Relaxed structures: WMoO6

Hydrostatic pressure was applied to WMoO6. The atoms and the lattice relaxed at each pressure.

WMoO6 (Cmmm), unstable to distortion according to a learned potential, relaxed in r2SCAN (VASP):
{"group": "Cmmm", "cell": {"a": 7.393, "b": 12.807, "c": 7.602}, "sites": [["Mo", "2b", 0, 0.5, 0], ["Mo", "4f", 0.25, 0.25, 0.5], ["O", "4i", 0, 0.2136, 0], ["O", "4j", 0, 0.2155, 0.5], ["O", "4l", 0, 0.5, 0.2492], ["O", "8m", 0.25, 0.25, 0.2506], ["O", "8p", 0.1778, 0.3929, 0], ["O", "8q", 0.1786, 0.3926, 0.5], ["W", "2c", 0, 0.5, 0.5], ["W", "4e", 0.25, 0.25, 0]]}

WMoO6 (Cmmm), unstable to distortion according to a learned potential, relaxed in PBEsol (Quantum ESPRESSO):
{"group": "Cmmm", "cell": {"a": 7.387, "b": 12.796, "c": 7.596}, "sites": [["Mo", "2b", 0, 0.5, 0], ["Mo", "4f", 0.25, 0.25, 0.5], ["O", "4i", 0, 0.2136, 0], ["O", "4j", 0, 0.216, 0.5], ["O", "4l", 0, 0.5, 0.2493], ["O", "8m", 0.25, 0.25, 0.2507], ["O", "8p", 0.1772, 0.3929, 0], ["O", "8q", 0.1785, 0.3923, 0.5], ["W", "2c", 0, 0.5, 0.5], ["W", "4e", 0.25, 0.25, 0]]}

WMoO6 (Cmmm), at 5 GPa, relaxed in r2SCAN (VASP):
{"group": "Cmmm", "cell": {"a": 7.323, "b": 12.685, "c": 7.549}, "sites": [["Mo", "2b", 0, 0.5, 0], ["Mo", "4f", 0.25, 0.25, 0.5], ["O", "4i", 0, 0.2119, 0], ["O", "4j", 0, 0.2141, 0.5], ["O", "4l", 0, 0.5, 0.2492], ["O", "8m", 0.25, 0.25, 0.2507], ["O", "8p", 0.1799, 0.3937, 0], ["O", "8q", 0.1811, 0.3933, 0.5], ["W", "2c", 0, 0.5, 0.5], ["W", "4e", 0.25, 0.25, 0]]}

WMoO6 (Cmmm), at 5 GPa, relaxed in PBEsol (Quantum ESPRESSO):
{"group": "Cmmm", "cell": {"a": 7.315, "b": 12.67, "c": 7.541}, "sites": [["Mo", "2b", 0, 0.5, 0], ["Mo", "4f", 0.25, 0.25, 0.5], ["O", "4i", 0, 0.2117, 0], ["O", "4j", 0, 0.2145, 0.5], ["O", "4l", 0, 0.5, 0.2493], ["O", "8m", 0.25, 0.25, 0.2508], ["O", "8p", 0.1796, 0.3938, 0], ["O", "8q", 0.1812, 0.3931, 0.5], ["W", "2c", 0, 0.5, 0.5], ["W", "4e", 0.25, 0.25, 0]]}

WMoO6 (Cmmm), at 10 GPa, relaxed in r2SCAN (VASP):
{"group": "Cmmm", "cell": {"a": 7.258, "b": 12.573, "c": 7.5}, "sites": [["Mo", "2b", 0, 0.5, 0], ["Mo", "4f", 0.25, 0.25, 0.5], ["O", "4i", 0, 0.2103, 0], ["O", "4j", 0, 0.2127, 0.5], ["O", "4l", 0, 0.5, 0.2492], ["O", "8m", 0.25, 0.25, 0.2507], ["O", "8p", 0.1821, 0.3945, 0], ["O", "8q", 0.1835, 0.394, 0.5], ["W", "2c", 0, 0.5, 0.5], ["W", "4e", 0.25, 0.25, 0]]}

WMoO6 (Cmmm), at 10 GPa, relaxed in PBEsol (Quantum ESPRESSO):
{"group": "Cmmm", "cell": {"a": 7.247, "b": 12.553, "c": 7.493}, "sites": [["Mo", "2b", 0, 0.5, 0], ["Mo", "4f", 0.25, 0.25, 0.5], ["O", "4i", 0, 0.2098, 0], ["O", "4j", 0, 0.213, 0.5], ["O", "4l", 0, 0.5, 0.2492], ["O", "8m", 0.25, 0.25, 0.2508], ["O", "8p", 0.182, 0.3947, 0], ["O", "8q", 0.1838, 0.394, 0.5], ["W", "2c", 0, 0.5, 0.5], ["W", "4e", 0.25, 0.25, 0]]}

WMoO6 (Cmmm), at 15 GPa, relaxed in r2SCAN (VASP):
{"group": "Cmmm", "cell": {"a": 7.197, "b": 12.467, "c": 7.457}, "sites": [["Mo", "2b", 0, 0.5, 0], ["Mo", "4f", 0.25, 0.25, 0.5], ["O", "4i", 0, 0.2086, 0], ["O", "4j", 0, 0.2113, 0.5], ["O", "4l", 0, 0.5, 0.2492], ["O", "8m", 0.25, 0.25, 0.2508], ["O", "8p", 0.1842, 0.3953, 0], ["O", "8q", 0.186, 0.3948, 0.5], ["W", "2c", 0, 0.5, 0.5], ["W", "4e", 0.25, 0.25, 0]]}

WMoO6 (Cmmm), at 15 GPa, relaxed in PBEsol (Quantum ESPRESSO):
{"group": "Cmmm", "cell": {"a": 7.184, "b": 12.443, "c": 7.448}, "sites": [["Mo", "2b", 0, 0.5, 0], ["Mo", "4f", 0.25, 0.25, 0.5], ["O", "4i", 0, 0.2079, 0], ["O", "4j", 0, 0.2115, 0.5], ["O", "4l", 0, 0.5, 0.2492], ["O", "8m", 0.25, 0.25, 0.2509], ["O", "8p", 0.1843, 0.3955, 0], ["O", "8q", 0.1865, 0.3948, 0.5], ["W", "2c", 0, 0.5, 0.5], ["W", "4e", 0.25, 0.25, 0]]}
